Trigonal LiVPb2O6 from first principles

LiVPb2O6 was derived from LiTiPb2O6 (R3) by replacing Ti by V.

The geometry is from r2SCAN (VASP, 520 eV cutoff) under symmetry constraints. Single-point runs followed with the hybrid HSE06 (VASP). Values from PBEsol (Quantum ESPRESSO) follow a separate relaxation.

Computing times, on virtual CPUs of a shared Intel Xeon server
Method | k-points | One run
r2SCAN (VASP) | 7×7×7 | not given
PBEsol (Quantum ESPRESSO) | 7×7×7 | 2.6 min on 6 CPUs
MS-B86bl (VASP) | 7×7×7 | not given
HSE06 (VASP) | 6×6×6 | not given
One run is the wall time to compute the 10-atom cell from scratch, at fixed geometry with those k-points, plus any analysis of its bands, orbitals and charges, which differs between methods. HSE06 (VASP) takes its exact exchange from every second k-point along each axis.

Spin-orbit coupling is left out of the properties listed below, though the crystal holds Pb.

Property | Method and value
Band gap (eV) | r2SCAN gives 0.57, HSE06 gives 1.28, PBEsol gives 0.30
Formation energy (eV/atom) | r2SCAN gives −1.797, PBEsol gives −1.672
Volume per atom (Å³) | r2SCAN gives 12.61, PBEsol gives 12.50
Harmonic-mean electron mass (m_e) | r2SCAN gives 0.535
Harmonic-mean hole mass (m_e) | r2SCAN gives 1.35

In r2SCAN the gap is direct; the valence edge is mainly O p and Pb s; the conduction edge is mainly V d and O p. The machine-learned potential MACE-MPA-0 has no result, as it relaxes the crystal to another structure.

The crystal is trigonal (R3). Its primitive cell in POSCAR format:
LiVPb2O6
1.0
-1.5695 2.7184 -4.9245
3.1389 0 -4.9245
-1.5695 -2.7184 -4.9245
Li O V Pb
1 6 1 2
Direct
0.9874 0.9874 0.9874
0.0971 0.6643 0.3513
0.6643 0.3513 0.0971
0.3513 0.0971 0.6643
0.2022 0.6319 0.7375
0.6319 0.7375 0.2022
0.7375 0.2022 0.6319
0.4679 0.4679 0.4679
0.7482 0.7482 0.7482
0.2447 0.2447 0.2447